Relaxed structures: Ga4Al3Sb7

One point defect at a time was put into Ga4Al3Sb7: Sb-on-Ga antisite (site 4 of 4); Sb vacancy (site 2 of 7); Sb vacancy (site 4 of 7). The perfect cell has 42 atoms. Its lattice was held, and the atoms relaxed.

Ga4Al3Sb7 (Cm), relaxed in PBEsol (our DFT code):
{"group": "Cm", "cell": {"a": 18.87, "b": 4.342, "c": 10.615, "beta": 111.94}, "sites": [["Al", "2a", 0.1431, 0, 0.4296], ["Al", "2a", 0.2144, 0.5, 0.1421], ["Al", "2a", 0.4991, 0.5, 0.9999], ["Ga", "2a", 0.0711, 0.5, 0.7137], ["Ga", "2a", 0.2854, 0, 0.8563], ["Ga", "2a", 0.3578, 0.5, 0.5719], ["Ga", "2a", 0.4285, 0, 0.2868], ["Sb", "2a", 0.0003, 0, 0.7496], ["Sb", "2a", 0.0712, 0.5, 0.4646], ["Sb", "2a", 0.1428, 0, 0.1784], ["Sb", "2a", 0.2141, 0.5, 0.8907], ["Sb", "2a", 0.2869, 0, 0.6079], ["Sb", "2a", 0.3577, 0.5, 0.3222], ["Sb", "2a", 0.4276, 0, 0.0363]]}

Ga4Al3Sb7 (Cm), relaxed in LDA (CP2K):
{"group": "Cm", "cell": {"a": 18.702, "b": 4.303, "c": 10.52, "beta": 111.94}, "sites": [["Al", "2a", 0.1431, 0, 0.4295], ["Al", "2a", 0.2144, 0.5, 0.1422], ["Al", "2a", 0.4992, 0.5, 0.9999], ["Ga", "2a", 0.071, 0.5, 0.7137], ["Ga", "2a", 0.2854, 0, 0.8564], ["Ga", "2a", 0.3577, 0.5, 0.5718], ["Ga", "2a", 0.4285, 0, 0.2868], ["Sb", "2a", 0.0002, 0, 0.7497], ["Sb", "2a", 0.0713, 0.5, 0.4646], ["Sb", "2a", 0.1429, 0, 0.1784], ["Sb", "2a", 0.2141, 0.5, 0.891], ["Sb", "2a", 0.2867, 0, 0.6077], ["Sb", "2a", 0.3576, 0.5, 0.322], ["Sb", "2a", 0.4278, 0, 0.0362]]}

A neutral Sb-on-Ga antisite (site 4 of 4) in Ga4Al3Sb7 (Cm), 42-atom cell, relaxed in PBEsol (our DFT code):
42
Lattice="-3.9689 0 9.8446 -9.4352 -6.5134 -0.0036 9.4352 -6.5134 0.0036" pbc="T T T"
Al -9.407 -6.513 0.046
Sb 5.112 -8.87 1.053
Sb -4.486 -6.513 1.051
Sb 5.112 -4.157 1.053
Ga -5.973 -8.651 1.419
Sb 3.457 -6.513 1.419
Ga -5.973 -4.375 1.419
Sb -0.982 -8.667 2.46
Sb -10.421 -6.513 2.491
Sb -0.982 -4.359 2.46
Ga -2.487 -6.513 2.78
Ga -2.42 -10.844 2.865
Ga -2.42 -2.183 2.865
Sb -6.965 -8.681 3.862
Sb -6.965 -4.345 3.862
Sb 2.392 -6.513 4.136
Ga 0.963 -8.721 4.236
Ga -8.441 -6.513 4.231
Ga 0.963 -4.306 4.236
Sb -3.472 -6.513 5.217
Sb -3.462 -10.845 5.285
Sb -3.462 -2.182 5.285
Al -4.956 -8.675 5.603
Al -4.956 -4.351 5.603
Al 4.527 -6.513 5.688
Sb -0.028 -8.694 6.677
Sb -9.443 -6.513 6.672
Sb -0.028 -4.333 6.677
Ga -1.485 -6.513 6.928
Ga -1.486 -10.865 7.042
Ga -1.486 -2.162 7.042
Sb -5.979 -8.687 8.051
Sb 3.512 -6.513 8.134
Sb -5.979 -4.34 8.051
Al 1.998 -8.677 8.391
Al -7.461 -6.513 8.431
Al 1.998 -4.35 8.391
Sb -2.664 -6.513 9.282
Sb -2.465 -10.856 9.5
Sb -2.465 -2.17 9.5
Al -4.006 -8.726 9.821
Al -4.006 -4.301 9.821

A neutral Sb-on-Ga antisite (site 4 of 4) in Ga4Al3Sb7 (Cm), 42-atom cell, relaxed in LDA (CP2K):
42
Lattice="-3.9336 0 9.7566 -9.351 -6.4552 -0.0035 9.351 -6.4552 0.0035" pbc="T T T"
Al -9.327 -6.455 0.044
Sb 5.068 -8.798 1.039
Sb -4.444 -6.455 1.037
Sb 5.068 -4.112 1.039
Ga -5.921 -8.571 1.406
Sb 3.43 -6.455 1.405
Ga -5.921 -4.339 1.406
Sb -0.971 -8.591 2.437
Sb -0.971 -4.319 2.437
Sb -10.329 -6.455 2.467
Ga -2.401 -10.746 2.839
Ga -2.464 -6.455 2.754
Ga -2.401 -2.164 2.839
Sb -6.9 -8.603 3.83
Sb -6.9 -4.308 3.83
Sb 2.373 -6.455 4.102
Ga 0.955 -8.644 4.199
Ga -8.367 -6.455 4.192
Ga 0.955 -4.266 4.199
Sb -3.434 -10.749 5.239
Sb -3.441 -6.455 5.171
Sb -3.434 -2.161 5.239
Al -4.91 -8.597 5.553
Al 4.486 -6.455 5.639
Al -4.91 -4.313 5.553
Sb -0.025 -8.617 6.62
Sb -9.358 -6.455 6.613
Sb -0.025 -4.293 6.62
Ga -1.47 -6.455 6.867
Ga -1.474 -10.768 6.979
Ga -1.474 -2.143 6.979
Sb -5.924 -8.608 7.979
Sb -5.924 -4.302 7.979
Sb 3.477 -6.455 8.061
Al 1.981 -8.603 8.316
Al 1.981 -4.308 8.316
Al -7.394 -6.455 8.353
Sb -2.647 -6.455 9.198
Sb -2.448 -10.761 9.416
Sb -2.448 -2.15 9.416
Al -3.971 -8.648 9.734
Al -3.971 -4.263 9.734

A neutral Sb vacancy (site 2 of 7) in Ga4Al3Sb7 (Cm), 42-atom cell, relaxed in PBEsol (our DFT code):
41
Lattice="-3.9689 0 9.8446 -9.4352 -6.5134 -0.0036 9.4352 -6.5134 0.0036" pbc="T T T"
Al 0.071 -8.685 0.152
Sb 4.884 -8.685 0.748
Sb -4.455 -6.507 1.103
Sb 4.98 -4.348 1.106
Ga -5.956 -8.685 1.405
Ga 3.439 -6.531 1.416
Ga -5.996 -4.324 1.412
Sb 8.438 -6.504 2.437
Sb -0.997 -4.352 2.433
Ga -2.549 -2.171 2.609
Sb -0.843 -8.685 2.714
Ga -2.455 -10.815 2.876
Ga -2.455 -6.554 2.876
Sb -6.91 -8.685 3.886
Sb 2.505 -6.503 3.92
Sb -6.93 -4.353 3.917
Ga -8.433 -6.529 4.214
Ga 1.002 -4.326 4.217
Ga 1.061 -8.685 4.726
Sb -3.51 -2.171 5.142
Sb -3.292 -10.806 5.397
Sb -3.292 -6.563 5.397
Al -4.886 -8.685 5.684
Al 4.53 -6.45 5.673
Al -4.905 -4.405 5.669
Sb -9.425 -6.513 6.683
Sb 0.01 -4.342 6.686
Ga -1.551 -2.171 6.945
Ga -1.166 -10.622 7.111
Ga -1.166 -6.748 7.111
Al 1.218 -8.685 7.712
Sb 3.257 -6.678 8.019
Sb -6.178 -4.178 8.016
Sb -5.889 -8.685 8.189
Al -7.418 -6.511 8.445
Al 2.018 -4.344 8.448
Sb -2.485 -2.171 9.449
Sb -2.483 -10.889 9.47
Sb -2.483 -6.48 9.47
Al 5.346 -6.567 9.747
Al -4.089 -4.288 9.744

A neutral Sb vacancy (site 2 of 7) in Ga4Al3Sb7 (Cm), 42-atom cell, relaxed in LDA (CP2K):
41
Lattice="-3.9336 0 9.7566 -9.351 -6.4552 -0.0035 9.351 -6.4552 0.0035" pbc="T T T"
Al 0.056 -8.607 0.162
Sb 4.862 -8.607 0.769
Sb -4.425 -6.448 1.089
Sb 4.926 -4.31 1.093
Ga -5.895 -8.607 1.394
Ga 3.429 -6.483 1.413
Ga -5.922 -4.275 1.409
Sb -0.987 -12.899 2.414
Sb -0.987 -4.315 2.414
Ga -2.502 -2.152 2.601
Sb -0.831 -8.607 2.707
Ga -2.42 -10.713 2.815
Ga -2.42 -6.5 2.815
Sb -6.867 -8.607 3.847
Sb 2.455 -6.477 3.881
Sb -6.896 -4.281 3.877
Ga -8.348 -6.458 4.162
Ga 1.003 -4.3 4.165
Ga 1.019 -8.607 4.781
Sb -3.469 -2.152 5.102
Sb -3.33 -10.713 5.284
Sb -3.33 -6.5 5.284
Al -4.878 -8.607 5.631
Al 4.476 -6.408 5.587
Al -4.875 -4.351 5.583
Sb -9.333 -6.456 6.609
Sb 0.018 -4.303 6.612
Ga -1.529 -2.152 6.89
Ga -1.297 -10.634 7.012
Ga -1.297 -6.579 7.012
Al 1.444 -8.607 7.745
Sb -6.053 -4.195 7.947
Sb 3.298 -6.564 7.95
Sb -5.852 -8.607 8.119
Al -7.364 -6.453 8.374
Al 1.987 -4.306 8.377
Sb -2.457 -10.774 9.407
Sb -2.457 -6.44 9.407
Sb -2.453 -2.152 9.368
Al 5.341 -6.5 9.684
Al -4.01 -4.259 9.681

A neutral Sb vacancy (site 4 of 7) in Ga4Al3Sb7 (Cm), 42-atom cell, relaxed in PBEsol (our DFT code):
41
Lattice="-3.9689 0 9.8446 -9.4352 -6.5134 -0.0036 9.4352 -6.5134 0.0036" pbc="T T T"
Al 0.057 -8.629 0.024
Al 0.057 -4.397 0.024
Sb 4.974 -8.668 1.13
Sb -4.445 -6.513 1.099
Sb 4.974 -4.359 1.13
Ga -5.938 -8.681 1.403
Ga -5.938 -4.346 1.403
Ga 3.572 -6.513 2.095
Sb 8.407 -6.513 2.337
Sb -0.912 -8.635 2.513
Sb -0.912 -4.392 2.513
Ga -2.429 -10.808 2.829
Ga -2.429 -2.219 2.829
Ga -2.455 -6.513 2.895
Sb -6.966 -8.713 3.856
Sb -6.966 -4.313 3.856
Ga -8.496 -6.513 4.127
Ga 1.126 -8.53 4.244
Ga 1.126 -4.497 4.244
Al 4.061 -6.513 4.97
Sb -3.584 -10.939 5.202
Sb -3.584 -2.087 5.202
Sb -3.432 -6.513 5.392
Al -4.959 -8.689 5.625
Al -4.959 -4.338 5.625
Sb -9.448 -6.513 6.62
Sb -0.025 -8.698 6.66
Sb -0.025 -4.329 6.66
Ga -1.561 -10.9 6.967
Ga -1.561 -2.127 6.967
Ga -1.438 -6.513 7.204
Sb 3.424 -6.513 7.741
Sb -5.953 -8.7 8.124
Sb -5.953 -4.327 8.124
Al 1.958 -8.647 8.447
Al -7.448 -6.513 8.438
Al 1.958 -4.38 8.447
Sb -2.474 -10.851 9.474
Sb -2.474 -2.175 9.474
Al 5.409 -6.513 9.638
Sb -2.275 -6.513 9.788

A neutral Sb vacancy (site 4 of 7) in Ga4Al3Sb7 (Cm), 42-atom cell, relaxed in LDA (CP2K):
41
Lattice="-3.9336 0 9.7566 -9.351 -6.4552 -0.0035 9.351 -6.4552 0.0035" pbc="T T T"
Al 0.054 -8.555 0.021
Al 0.054 -4.355 0.021
Sb 4.921 -8.584 1.12
Sb -4.407 -6.455 1.084
Sb 4.921 -4.327 1.12
Ga -5.885 -8.605 1.39
Ga -5.885 -4.305 1.39
Ga 3.519 -6.455 2.091
Sb 8.336 -6.455 2.323
Sb -0.91 -8.559 2.481
Sb -0.91 -4.351 2.481
Ga -2.411 -10.712 2.797
Ga -2.411 -2.198 2.797
Ga -2.436 -6.455 2.864
Sb -6.9 -8.632 3.821
Sb -6.9 -4.278 3.821
Ga -8.417 -6.455 4.096
Ga 1.105 -8.468 4.194
Ga 1.105 -4.442 4.194
Al 4.065 -6.455 4.959
Sb -3.54 -10.83 5.156
Sb -3.54 -2.081 5.156
Sb -3.408 -6.455 5.338
Al -4.916 -8.611 5.574
Al -4.916 -4.299 5.574
Sb -0.018 -8.616 6.597
Sb -9.362 -6.455 6.566
Sb -0.018 -4.295 6.597
Ga -1.538 -10.797 6.908
Ga -1.538 -2.113 6.908
Ga -1.428 -6.455 7.132
Sb 3.395 -6.455 7.692
Sb -5.902 -8.623 8.049
Sb -5.902 -4.287 8.049
Al 1.938 -8.57 8.374
Al -7.38 -6.455 8.362
Al 1.938 -4.341 8.374
Sb -2.453 -10.753 9.39
Sb -2.453 -2.157 9.39
Al 5.369 -6.455 9.565
Sb -2.267 -6.455 9.693
